Crystal record: Sr4MnSn3O12 (P4/mmm)

The starting structure is that of Ba4Zr3TiO12 (P4/mmm), with Ti replaced by Mn, Ba replaced by Sr, and Zr replaced by Sn.

Method
VASP relaxed the atoms and the lattice in PBE+U, with PBE PAW potentials (O, Mn_pv, Sr_sv, Sn_d), a 520 eV cutoff, Gaussian smearing of 0.05 eV, U = 3.9 eV on Mn d and 6×6×2 k-points along the computed cell's own vectors. r2SCAN was run once at that geometry, with no U, from the same starting spins. The spins are collinear and spin–orbit coupling is left out, so no moment has an orbital part. An atom's moment is the part within a sphere round it, so the atoms' moments needn't add up to the cell's. In a test, such moments on V to Ni lay typically 0.2 to 0.4 μB from measured ordered moments.

Computing times, on virtual CPUs of a shared server
Method | k-points | Work | Runs | Total CPU time
PBE+U (VASP) | 6×6×2 | 1 cell of 20 atoms, relaxed | 4 | 3.3 h
r2SCAN (VASP) | 6×6×2 | 1 cell of 20 atoms, fixed geometry | 1 | 80 min
A total includes any relaxation, mostly from another method's geometry, and further runs for band edges, spin states, other properties or references, whose cells and meshes can differ.

A machine-learned potential finds that the relaxed structure, once disturbed, distorts and gains about 20 meV per atom or more. In a metal, r2SCAN tends to overstate moments. The PBE+U formation energy is against the pure elements, each relaxed by the same method but with no U on Mn. It includes the fitted corrections of Wang et al. (2021) that the Materials Project uses: −0.687 eV for each O and −1.668 eV for each Mn. In a test on known compounds, such values lay typically 0.05 eV per atom from measured enthalpies, and over 0.18 in one case of ten. It doesn't show whether the crystal is stable against other compounds.

Structure
The crystal is tetragonal (P4/mmm). Its 20-atom cell in fractional coordinates:
a, b, c = 4.074, 4.074, 16.201 Å; α, β, γ = 90°, 90°, 90°
O 0 0.5 0
O 0 0.5 0.2464
O 0 0.5 0.5
O 0 0.5 0.7536
O 0.5 0.5 0.8828
O 0.5 0.5 0.1172
O 0.5 0.5 0.3725
O 0.5 0.5 0.6275
O 0.5 0 0
O 0.5 0 0.2464
O 0.5 0 0.5
O 0.5 0 0.7536
Mn 0.5 0.5 0
Sr 0 0 0.8863
Sr 0 0 0.1137
Sr 0 0 0.3715
Sr 0 0 0.6285
Sn 0.5 0.5 0.2448
Sn 0.5 0.5 0.5
Sn 0.5 0.5 0.7552

Spin moments in μB, in the same order of atoms:
PBE+U: −0.08 0.00 0.00 0.00 0.02 0.02 0.00 0.00 −0.08 0.00 0.00 0.00 3.48 0.00 0.00 0.00 0.00 −0.01 0.00 −0.01
r2SCAN: −0.01 0.00 0.00 0.00 0.05 0.05 0.01 0.01 −0.01 0.00 0.00 0.00 3.03 0.00 0.00 0.00 0.00 0.00 0.00 0.00

Results
Property | Method and value
Net spin moment of the 20-atom cell | PBE+U gives 3.47 μB, r2SCAN gives 3.25 μB
Formation energy | PBE+U gives −2.544 eV/atom
Volume | PBE+U gives 13.44 Å³ per atom

In PBE+U the state given has parallel spins, and no gap or one of under 0.1 eV. Its spins started with sizes of 5 μB on Mn. The crystal was relaxed from a start with parallel spins. No other order was tried, so the true one is left open. The relaxation kept the symmetry of the atoms and their starting spins. Any distortions of under 0.02 Å were then averaged out.